Relaxed structures: Al

One point defect at a time was put into pure Al: Al vacancy (site 2 of 2); Al interstitial. The perfect cell has 48 atoms. Its lattice was held, and the atoms relaxed.

A neutral Al vacancy (site 2 of 2) in Al (P63/mmc), 48-atom cell, relaxed in PBE (GPAW):
{"group": "P-62m", "cell": {"a": 9.881, "c": 9.412}, "sites": [["Al", "2c", "1/3", "2/3", 0], ["Al", "3f", 0, 0.5009, 0], ["Al", "3g", 0, 0.331, 0.5], ["Al", "3g", 0, 0.8336, 0.5], ["Al", "6i", 0, 0.1634, 0.2445], ["Al", "6i", 0, 0.6681, 0.2486], ["Al", "6j", 0.1635, 0.3287, 0], ["Al", "6k", 0.1664, 0.6666, 0.5], ["Al", "12l", 0.1664, 0.4996, 0.2496]]}

A neutral Al interstitial in Al (P63/mmc), 48-atom cell, relaxed in PBE (GPAW):
{"group": "C2/m", "cell": {"a": 9.881, "b": 17.115, "c": 9.412, "beta": 90.0}, "sites": [["Al", "2a", 0, 0, 0], ["Al", "2b", 0, 0.5, 0], ["Al", "2c", 0, 0, 0.5], ["Al", "4e", 0.25, 0.25, 0], ["Al", "4f", 0.25, 0.25, 0.5], ["Al", "4g", 0, 0.1639, 0], ["Al", "4g", 0, 0.3242, 0], ["Al", "4h", 0, 0.1796, 0.5], ["Al", "4h", 0, 0.346, 0.5], ["Al", "4i", 0.0992, 0.5, 0.4259], ["Al", "4i", 0.1575, 0.5, 0.7397], ["Al", "4i", 0.1711, 0, 0.7491], ["Al", "8j", 0.0785, 0.0821, 0.2468], ["Al", "8j", 0.0852, 0.4043, 0.2223], ["Al", "8j", 0.0854, 0.2473, 0.2514], ["Al", "8j", 0.164, 0.1682, 0.7522], ["Al", "8j", 0.1668, 0.3328, 0.7511], ["Al", "8j", 0.223, 0.0945, 0.4888], ["Al", "8j", 0.2488, 0.0826, 0.0078]]}
